Orthorhombic TiAlRu from first principles

This crystal was built from TiAl2 (Cmmm) by making a 2 + 2 superlattice of Al and Ru (100) planes.

We optimised the atoms and lattice with plane-wave PBEsol in our DFT code, keeping the symmetry. For comparison we relaxed it with the hybrid HSE06 (our DFT code), the machine-learned potential MACE-MPA-0 and r2SCAN (VASP).

Computing times, on virtual CPUs of a shared AMD EPYC server
Method | k-points | One run
PBEsol (our DFT code) | 8×4×3 | 2.1 min on 1 CPU
r2SCAN (VASP) | 8×4×3 | not given
HSE06 (our DFT code) | 8×4×3 | 80 s on 12 CPUs
MACE-MPA-0 | n/a | under 1 s on 1 CPU
One run is the wall time to compute the 24-atom cell from scratch, at fixed geometry with those k-points, plus any analysis of its bands, orbitals and charges, which differs between methods.

HSE06 tends to make a metal's bands too wide and its moments too large, so a GGA is often nearer to measurement. The density of states is a broadened average over interpolated bands, and can be 20% or more from the value at the Fermi level itself.

The crystal is orthorhombic, Pmma (No. 51), with a = 12.112 Å, b = 3.843 Å, c = 7.626 Å. Its sites are Ru 2e (1/4, 0, 0.372), 2f (1/4, 1/2, 0.625), 4j (0.0805, 1/2, 0.372); Al 2e (3/4, 0, 0.131), 2f (1/4, 1/2, 0.150), 4j (0.5855, 1/2, 0.137); Ti 4i (0.1010, 0, 0.600), 4i (0.0863, 0, 0.150).

Formation energy (eV/atom): PBEsol gives −0.463, HSE06 gives −0.572, MACE-MPA-0 gives −0.482, r2SCAN gives −0.514
Volume per atom (Å³): PBEsol gives 14.79, HSE06 gives 14.95, MACE-MPA-0 gives 15.11, r2SCAN gives 15.01
Bulk modulus (GPa): PBEsol gives 151, MACE-MPA-0 gives 133
Density of states within 0.4 eV of E_F (states/eV per atom): PBEsol gives 0.66, HSE06 gives 0.44, r2SCAN gives 0.61
Shear modulus (GPa): PBEsol gives 65, MACE-MPA-0 gives 53
Debye temperature from elasticity (K): PBEsol gives 427, MACE-MPA-0 gives 386

It has no band gap in PBEsol, and the states at the Fermi level are mainly Ti d and Ru d. It has none in HSE06 either.

At 0 K, PBEsol finds no imaginary vibration at the zone centre.